Relaxed structures: InSbO3

Sheets with different numbers of (0001) layers were taken from layered InSbO3, stacked as in the bulk. Indices refer to the conventional cell of the ordered crystal (R-3). Each sheet stands free in vacuum, and its atoms and in-plane lattice relaxed.

InSbO3 (R-3), relaxed in rev-vdW-DF2 (VASP):
{"group": "R-3", "cell": {"a": 5.444, "c": 19.614}, "sites": [["In", "6c", 0, 0, 0.1661], ["O", "18f", 0.0007, 0.3284, 0.4395], ["Sb", "6c", 0, 0, 0.3927]]}

A sheet of InSbO3 (R-3), 1 layer, relaxed in r2SCAN+D3(BJ) (VASP):
10
Lattice="5.364 0 0 -2.682 4.6454 0 0 0 17.2091" pbc="T T F"
Sb 0 3.097 6.491
O -0.872 1.586 7.419
O 1.744 3.097 7.419
O -0.872 4.608 7.419
In 0 0 8.605
In 2.682 1.548 8.605
O 0.872 1.586 9.79
O -1.744 3.097 9.79
O 0.872 4.608 9.79
Sb 0 3.097 10.718

A sheet of InSbO3 (R-3), 1 layer, relaxed in rev-vdW-DF2 (VASP):
10
Lattice="5.4224 0 0 -2.7112 4.696 0 0 0 17.2091" pbc="T T F"
Sb 0 3.131 6.493
O -0.888 1.592 7.41
O 1.777 3.131 7.41
O -0.888 4.669 7.41
In 0 0 8.605
In 2.711 1.565 8.605
O 0.888 1.592 9.799
O -1.777 3.131 9.799
O 0.888 4.669 9.799
Sb 0 3.131 10.717

A sheet of InSbO3 (R-3), 2 layers, relaxed in r2SCAN+D3(BJ) (VASP):
20
Lattice="5.3689 0 0 -2.6845 4.6496 0 0 0 23.7543" pbc="T T F"
Sb 0 3.1 6.414
O -0.872 1.588 7.341
O 1.745 3.1 7.341
O -0.873 4.611 7.341
In 0 0 8.525
In 2.684 1.55 8.524
O 0.875 1.587 9.707
O -1.748 3.098 9.707
O 0.873 4.614 9.707
Sb 0 3.1 10.634
Sb 0 0 13.12
O 1.748 0.001 14.048
O 4.494 1.513 14.048
O 1.812 3.135 14.048
In 2.684 1.55 15.23
In 0 3.1 15.23
O 0.872 1.511 16.413
O -1.812 3.139 16.413
O 0.939 4.649 16.413
Sb 0 0 17.341

A sheet of InSbO3 (R-3), 2 layers, relaxed in rev-vdW-DF2 (VASP):
20
Lattice="5.4319 0 0 -2.7159 4.7041 0 0 0 23.7543" pbc="T T F"
Sb 0 3.136 6.469
O -0.89 1.597 7.386
O 1.778 3.135 7.386
O -0.888 4.677 7.386
In 0 0 8.571
In 2.716 1.568 8.581
O 0.89 1.591 9.768
O -1.783 3.137 9.768
O 0.893 4.68 9.768
Sb 0 3.136 10.687
Sb 0 0 13.068
O -0.89 1.545 13.986
O 1.823 3.16 13.986
O -0.933 4.703 13.986
In 2.716 1.568 15.174
In 0 3.136 15.183
O 3.654 0.002 16.368
O 0.89 1.539 16.368
O 3.604 3.164 16.368
Sb 0 0 17.285

A sheet of InSbO3 (R-3), 3 layers, relaxed in r2SCAN+D3(BJ) (VASP):
30
Lattice="5.3712 0 0 -2.6856 4.6516 0 0 0 30.2996" pbc="T T F"
Sb 0 3.101 6.343
O -0.872 1.589 7.27
O 1.746 3.102 7.27
O -0.873 4.613 7.27
In 0 0 8.453
In 2.686 1.551 8.452
O 0.875 1.588 9.635
O -1.748 3.1 9.635
O 0.873 4.616 9.635
Sb 0 3.101 10.562
Sb 0 0 13.041
O 1.748 0.002 13.969
O 4.496 1.513 13.969
O 1.813 3.137 13.969
In 0 3.101 15.149
In 2.686 1.551 15.15
O 0.872 1.515 16.331
O -1.81 3.139 16.331
O 0.938 4.65 16.331
Sb 0 0 17.258
Sb 2.686 1.551 19.738
O 1.813 0.036 20.665
O 4.434 1.552 20.665
O 1.81 3.064 20.665
In 0 0 21.846
In 0 3.101 21.847
O 3.559 0.039 23.029
O 0.94 1.55 23.029
O 3.558 3.063 23.029
Sb 2.686 1.551 23.956

A sheet of InSbO3 (R-3), 3 layers, relaxed in rev-vdW-DF2 (VASP):
30
Lattice="5.4339 0 0 -2.717 4.7059 0 0 0 30.2996" pbc="T T F"
Sb 0 3.137 6.429
O -0.89 1.598 7.346
O 1.778 3.136 7.346
O -0.888 4.678 7.346
In 0 0 8.531
In 2.717 1.569 8.54
O 0.891 1.592 9.727
O -1.784 3.139 9.727
O 0.893 4.681 9.727
Sb 0 3.137 10.645
Sb 0 0 13.04
O -0.889 1.545 13.958
O 1.823 3.164 13.958
O -0.934 4.703 13.958
In 2.717 1.569 15.14
In 0 3.137 15.159
O 3.651 0.003 16.341
O 0.894 1.542 16.341
O 3.606 3.16 16.341
Sb 0 0 17.26
Sb 2.717 1.569 19.654
O 1.824 0.025 20.572
O 4.501 1.567 20.572
O 1.826 3.114 20.572
In 0 0 21.768
In 0 3.137 21.76
O 3.605 0.028 22.954
O 0.939 1.57 22.954
O 3.607 3.108 22.954
Sb 2.717 1.569 23.87
